Relaxed structures: SnGeSe4

In SnGeSe4, every Ge atom was replaced by Si or Hf. Each began in the structure of SnGeSe4, and the atoms and the lattice relaxed within its symmetry.

SnHfSe4 (Cmmm), unstable to distortion according to a learned potential, relaxed in PBE (GPAW):
{"group": "Cmmm", "cell": {"a": 9.003, "b": 9.206, "c": 3.98}, "sites": [["Hf", "2c", 0, 0.5, 0.5], ["Se", "4h", 0.1999, 0, 0.5], ["Se", "4i", 0, 0.3097, 0], ["Sn", "2a", 0, 0, 0]]}

SnSiSe4 (Cmmm), held on the lattice of SnGeSe4, relaxed in PBE (GPAW):
{"group": "Cmmm", "cell": {"a": 8.994, "b": 9.049, "c": 3.926}, "sites": [["Se", "4g", 0.1769, 0.5, 0], ["Se", "4j", 0, 0.2064, 0.5], ["Si", "2c", 0, 0.5, 0.5], ["Sn", "2a", 0, 0, 0]]}
